Relaxed structures: CaPt7Sb2P2

In CaPt7Sb2P2, one Sb atom in 4 was replaced by In or Pb. All runs used one cell of 24 atoms, in which the atoms and the lattice relaxed.

CaPt7Sb2P2 (I4/mmm), relaxed in HSE06:
{"group": "I4/mmm", "cell": {"a": 3.913, "c": 29.395}, "sites": [["Ca", "2a", 0, 0, 0], ["P", "4e", 0, 0, 0.3817], ["Pt", "2b", 0, 0, 0.5], ["Pt", "4e", 0, 0, 0.3034], ["Pt", "8g", 0, 0.5, 0.0757], ["Sb", "4e", 0, 0, 0.2119]]}

CaPt7Sb2P2 (I4/mmm), relaxed in HISS:
{"group": "I4/mmm", "cell": {"a": 3.897, "c": 29.34}, "sites": [["Ca", "2a", 0, 0, 0], ["P", "4e", 0, 0, 0.3818], ["Pt", "2b", 0, 0, 0.5], ["Pt", "4e", 0, 0, 0.3033], ["Pt", "8g", 0, 0.5, 0.0759], ["Sb", "4e", 0, 0, 0.2121]]}

In substituting for Sb in CaPt7Sb2P2 (I4/mmm), 1 in 4, relaxed in r2SCAN:
24
Lattice="-3.9199 -3.9199 0 3.9198 -3.9198 0 1.9599 -1.9599 14.7268" pbc="T T T"
Pt 1.96 -5.88 0.01
Ca 0 -3.92 0.004
Ca 3.92 -3.92 0.004
Pt 1.96 -1.96 0.006
Pt 0 -5.883 2.228
Pt -1.963 -3.92 2.228
Pt 1.963 -3.92 2.228
Pt 0 -1.956 2.228
P 1.96 -5.88 3.497
P 1.96 -1.96 3.498
Pt 1.96 -5.88 5.78
Pt 1.96 -1.96 5.778
In 0 -3.92 6.145
Sb 3.92 -3.92 6.227
Sb 1.96 -5.88 8.487
Sb 1.96 -1.96 8.486
Pt 3.92 -3.92 8.939
Pt 0 -3.92 8.98
P 3.92 -3.92 11.233
P 0 -3.92 11.264
Pt 1.956 -7.842 12.505
Pt -0.002 -5.883 12.505
Pt 3.922 -5.876 12.505
Pt 1.963 -3.918 12.505

In substituting for Sb in CaPt7Sb2P2 (I4/mmm), 1 in 4, relaxed in PBEsol:
24
Lattice="-3.8949 -3.8949 0 3.8949 -3.8949 0 1.9474 -1.9474 14.6551" pbc="T T T"
Pt 1.947 -5.842 0.008
Ca 0 -3.895 0.004
Ca 3.895 -3.895 0.005
Pt 1.947 -1.947 0.004
Pt 0 -5.846 2.197
Pt -1.951 -3.895 2.197
Pt 1.951 -3.895 2.197
Pt 0 -1.944 2.197
P 1.947 -5.842 3.476
P 1.947 -1.947 3.477
Pt 1.947 -5.842 5.75
Pt 1.947 -1.947 5.749
In 0 -3.895 6.112
Sb 3.895 -3.895 6.195
Sb 1.947 -5.842 8.448
Sb 1.947 -1.947 8.447
Pt 0 -3.895 8.938
Pt 3.895 -3.895 8.899
P 0 -3.895 11.211
P 3.895 -3.895 11.182
Pt 1.944 -7.792 12.464
Pt -0.002 -5.846 12.464
Pt 3.897 -5.839 12.464
Pt 1.951 -3.893 12.464

In substituting for Sb in CaPt7Sb2P2 (I4/mmm), 1 in 4, relaxed in HSE06:
24
Lattice="-3.9068 -3.9068 0 3.9067 -3.9067 0 1.9534 -1.9534 14.7303" pbc="T T T"
Pt 1.953 -5.86 0.01
Ca 0 -3.907 0.004
Ca 3.907 -3.907 0.004
Pt 1.953 -1.953 0.005
Pt 0 -5.865 2.232
Pt -1.958 -3.907 2.232
Pt 1.958 -3.907 2.232
Pt 0 -1.949 2.232
P 1.953 -5.86 3.491
P 1.953 -1.953 3.492
Pt 1.953 -5.86 5.772
Pt 1.953 -1.953 5.77
In 0 -3.907 6.165
Sb 3.907 -3.907 6.246
Sb 1.953 -5.86 8.472
Sb 1.953 -1.953 8.471
Pt 3.907 -3.907 8.95
Pt 0 -3.907 8.994
P 3.907 -3.907 11.241
P 0 -3.907 11.275
Pt 1.95 -7.817 12.503
Pt -0.003 -5.864 12.503
Pt 3.91 -5.856 12.503
Pt 1.957 -3.904 12.503

Pb substituting for Sb in CaPt7Sb2P2 (I4/mmm), 1 in 4, relaxed in r2SCAN:
24
Lattice="-3.9375 -3.9375 0 3.9373 -3.9373 0 1.9687 -1.9687 14.7054" pbc="T T T"
Pt 1.969 -5.906 0.009
Ca 0 -3.937 0.005
Pt 1.969 -1.969 0.009
Ca 0 0 0.003
Pt 0 -5.908 2.219
Pt -1.971 -3.937 2.219
Pt 1.971 -3.938 2.219
Pt 0 -1.967 2.219
P 1.969 -5.906 3.474
P 1.969 -1.969 3.476
Pt 1.969 -5.906 5.766
Pt 1.969 -1.969 5.765
Pb 0 -3.937 6.096
Sb 3.937 -3.937 6.223
Sb 1.969 -5.906 8.49
Sb 1.969 -1.969 8.49
Pt 3.937 -3.937 8.932
Pt 0 -3.937 8.969
P 3.937 -3.937 11.231
P 0 -3.937 11.262
Pt 1.965 -7.876 12.495
Pt -0.001 -5.909 12.495
Pt 3.938 -5.903 12.495
Pt 1.972 -3.937 12.495

Pb substituting for Sb in CaPt7Sb2P2 (I4/mmm), 1 in 4, relaxed in PBEsol:
24
Lattice="-3.9114 -3.9114 0 3.9113 -3.9113 0 1.9557 -1.9557 14.6354" pbc="T T T"
Pt 1.956 -5.867 0.008
Ca 0 -3.911 0.004
Pt 1.956 -1.956 0.007
Ca 0 0 0.003
Pt 0 -5.869 2.189
Pt -1.957 -3.911 2.189
Pt 1.957 -3.911 2.189
Pt 0 -1.954 2.189
P 1.956 -5.867 3.453
P 1.956 -1.956 3.455
Pt 1.956 -5.867 5.735
Pt 1.956 -1.956 5.735
Pb 0 -3.911 6.071
Sb 3.911 -3.911 6.193
Sb 1.956 -5.867 8.452
Sb 1.956 -1.956 8.452
Pt 0 -3.911 8.929
Pt 3.911 -3.911 8.895
P 0 -3.911 11.209
P 3.911 -3.911 11.18
Pt 1.953 -7.823 12.455
Pt -0.001 -5.87 12.455
Pt 3.912 -5.864 12.455
Pt 1.959 -3.911 12.455

Pb substituting for Sb in CaPt7Sb2P2 (I4/mmm), 1 in 4, relaxed in HSE06:
24
Lattice="-3.9231 -3.9231 0 3.9227 -3.9227 0 1.9614 -1.9614 14.7131" pbc="T T T"
Pt 1.961 -5.884 0.009
Ca 0 -3.923 0.004
Pt 1.961 -1.961 0.008
Ca 0 0 0.002
Pt 0 -5.887 2.225
Pt -1.965 -3.923 2.225
Pt 1.964 -3.923 2.225
Pt 0 -1.958 2.225
P 1.961 -5.884 3.468
P 1.961 -1.961 3.472
Pt 1.961 -5.884 5.758
Pt 1.961 -1.961 5.759
Pb 0 -3.923 6.125
Sb 3.923 -3.923 6.243
Sb 1.961 -5.884 8.476
Sb 1.961 -1.961 8.477
Pt 3.923 -3.923 8.944
Pt 0 -3.923 8.983
P 3.923 -3.923 11.241
P 0 -3.923 11.276
Pt 1.958 -7.847 12.496
Pt -0.002 -5.888 12.496
Pt 3.924 -5.881 12.496
Pt 1.965 -3.921 12.496

Pb substituting for Sb in CaPt7Sb2P2 (I4/mmm), 1 in 4, relaxed in HISS:
24
Lattice="-3.9076 -3.9076 0 3.9069 -3.9069 0 1.9535 -1.9535 14.6815" pbc="T T T"
Pt 1.953 -5.861 0.008
Ca 0 -3.907 0.004
Pt 1.953 -1.953 0.009
Ca 0 0 0.002
Pt -0.001 -5.864 2.225
Pt -1.957 -3.908 2.225
Pt 1.957 -3.907 2.225
Pt 0 -1.95 2.225
P 1.953 -5.861 3.46
P 1.953 -1.953 3.465
Pt 1.953 -5.861 5.745
Pt 1.953 -1.953 5.747
Pb 0 -3.907 6.128
Sb 3.907 -3.907 6.23
Sb 1.953 -5.861 8.453
Sb 1.953 -1.953 8.455
Pt 3.907 -3.907 8.921
Pt 0 -3.907 8.965
P 3.907 -3.907 11.216
P 0 -3.907 11.255
Pt 1.949 -7.816 12.463
Pt -0.002 -5.865 12.463
Pt 3.909 -5.857 12.463
Pt 1.957 -3.905 12.463
